Crystal record: MnNi5Sn2N2 (I4/mmm)

MnNi5Sn2N2 was modelled from Mn3SnN (Pm-3m) by replacing 83.3% of the Mn by Ni in an ordered pattern.

Our DFT code relaxed the cell in r2SCAN, with our DFT code's soft PAW datasets, plane waves to 500 eV, Gaussian smearing of 0.1 eV. A copy was also relaxed with the hybrid HSE06 (our DFT code) and PBEsol (our DFT code).

Computing times, on virtual CPUs of a shared AMD EPYC server
Method | k-points | One run
r2SCAN (our DFT code) | 7×7×7 | 88 s on 1 CPU
PBEsol (our DFT code) | 7×7×7 | 50 s on 1 CPU
HSE06 (our DFT code) | 7×7×7 | 45 s on 16 CPUs
HSE06 (VASP) | 6×6×6 | not given
PBEsol+DMFT (w2dynamics) | 8×8×8 | not given
One run is the wall time to compute the 10-atom cell from scratch, at fixed geometry with those k-points, plus any analysis of its bands, orbitals and charges, which differs between methods. HSE06 (VASP) takes its exact exchange from every second k-point along each axis. DMFT's k-points and times are for primitive cells, which can have fewer atoms, and one run covers its bands and all the iterations of its loop.

r2SCAN tends to overstate a metal's moments. The formation energy's elemental references include antiferromagnetic fcc Mn. HSE06 tends to make a metal's bands too wide and its moments too large, so a GGA is often nearer to measurement. The density of states is a broadened average over interpolated bands, and can be 20% or more from the value at the Fermi level itself. Bulk MnNi5Sn2N2 was computed with parallel spins. At its relaxed geometry under PBEsol, the lower of two antiparallel starts ends about 55 meV per magnetic atom higher, and no other order was tried. That test may not hold for r2SCAN, which finds much larger moments.

The crystal is tetragonal (I4/mmm). Its primitive cell in POSCAR format:
MnNi5Sn2N2
1.0
3.9041 0 3.877
0 3.9041 3.877
0 -3.9041 3.877
N Ni Mn Sn
2 5 1 2
Direct
0.5 0.247 0.747
0.5 0.753 0.253
0 0.5 0
0 0 0.5
0.5 0 0
0.5 0.5 0.5
0.5 0 0.5
0.5 0.5 0
0 0 0
0 0.5 0.5

Property | r2SCAN | HSE06 | PBEsol
Formation energy (eV/atom) | −0.082 | −0.115 | −0.132
Spin moment per atom (μB) | 0.29 | 0.28 | 0.26
Volume per atom (Å³) | 11.82 | 11.90 | 11.49
Bulk modulus (GPa) | n/a | n/a | 193
Density of states within 0.4 eV of E_F (states/eV per atom) | 0.44 | 0.27 | 0.55
Shear modulus (GPa) | n/a | n/a | 63

It has no band gap in r2SCAN. It has none in HSE06 either. The machine-learned potential SevenNet-l3i5 disagrees on the shear modulus, giving 32 GPa. Dynamical mean-field theory (PBEsol+DMFT in w2dynamics; U = 6.8 eV and J = 0.76 eV on Mn d; U = 8.9 eV and J = 0.93 eV on Ni d; a static U of 6 eV on N p) describes the paramagnet at 600 K. Such results depend on U and J, and some true Mott insulators stay metals. The paramagnet is a bad metal, in which d electrons of Mn scatter too strongly to form quasiparticles, so it has no mass enhancement. It has unscreened d moments of up to 2.8 μB.

At 0 K, r2SCAN finds a vibration that is very soft or unstable.